Relaxed structures: Sr2Cu2Zn

In Sr2Cu2Zn, every Zn atom was replaced by Ga, Ag or In. Each began in the structure of Sr2Cu2Zn, and the atoms and the lattice relaxed within its symmetry.

Sr2Cu2Ga (Immm), relaxed in PBEsol:
{"group": "Immm", "cell": {"a": 4.345, "b": 5.57, "c": 9.484}, "sites": [["Cu", "4g", 0, 0.2331, 0], ["Ga", "2b", 0, 0.5, 0.5], ["Sr", "4i", 0, 0, 0.31]]}

Sr2Cu2Ag (Immm), relaxed in PBEsol:
{"group": "Immm", "cell": {"a": 4.634, "b": 5.31, "c": 9.371}, "sites": [["Ag", "2b", 0, 0.5, 0.5], ["Cu", "4g", 0, 0.2565, 0], ["Sr", "4i", 0, 0, 0.3046]]}
